Relaxed structures: ScZr2Al3

In ScZr2Al3, a fraction x of the Zr atoms was replaced by Hf. Every composition used one cell of 12 atoms with 4 of these sites, and the atoms and the lattice relaxed.

ScZr2Al3 (Imma), relaxed in PBEsol:
{"group": "Imma", "cell": {"a": 4.267, "b": 8.236, "c": 12.825}, "sites": [["Al", "4a", 0, 0, 0], ["Al", "8h", 0, 0.0013, 0.6657], ["Sc", "4e", 0, 0.25, 0.1673], ["Zr", "4e", 0, 0.25, 0.5001], ["Zr", "4e", 0, 0.25, 0.8323]]}

Sc2HfZr3Al6 (Imm2), relaxed in PBEsol:
{"group": "Imm2", "cell": {"a": 4.26, "b": 8.228, "c": 12.803}, "sites": [["Al", "4d", 0, 0.2486, 0.6652], ["Al", "4d", 0, 0.2505, 0.3351], ["Al", "4d", 0, 0.2509, 0.9998], ["Hf", "2a", 0, 0, 0.5007], ["Sc", "2a", 0, 0, 0.1666], ["Sc", "2b", 0, 0.5, 0.8332], ["Zr", "2a", 0, 0, 0.8325], ["Zr", "2b", 0, 0.5, 0.1668], ["Zr", "2b", 0, 0.5, 0.5]]}

ScHfZrAl3 (Imm2), relaxed in PBEsol:
{"group": "Imm2", "cell": {"a": 4.249, "b": 8.24, "c": 12.752}, "sites": [["Al", "4d", 0, 0.2482, 0.6658], ["Al", "4d", 0, 0.2506, 0.9993], ["Al", "4d", 0, 0.2512, 0.3349], ["Hf", "2a", 0, 0, 0.5004], ["Hf", "2a", 0, 0, 0.8327], ["Sc", "2a", 0, 0, 0.1669], ["Sc", "2b", 0, 0.5, 0.833], ["Zr", "2b", 0, 0.5, 0.1677], ["Zr", "2b", 0, 0.5, 0.4992]]}

Sc2Hf3ZrAl6 (Imm2), relaxed in PBEsol:
{"group": "Imm2", "cell": {"a": 4.242, "b": 8.226, "c": 12.736}, "sites": [["Al", "4d", 0, 0.2484, 0.6646], ["Al", "4d", 0, 0.2505, 0.0005], ["Al", "4d", 0, 0.2511, 0.3349], ["Hf", "2a", 0, 0, 0.5014], ["Hf", "2b", 0, 0.5, 0.1666], ["Hf", "2b", 0, 0.5, 0.4996], ["Sc", "2a", 0, 0, 0.1663], ["Sc", "2b", 0, 0.5, 0.8335], ["Zr", "2a", 0, 0, 0.8325]]}

ScHf2Al3 (Imma), relaxed in PBEsol:
{"group": "Imma", "cell": {"a": 4.235, "b": 8.225, "c": 12.698}, "sites": [["Al", "4a", 0, 0, 0], ["Al", "8h", 0, 0.0021, 0.6652], ["Hf", "4e", 0, 0.25, 0.5011], ["Hf", "4e", 0, 0.25, 0.8326], ["Sc", "4e", 0, 0.25, 0.1668]]}
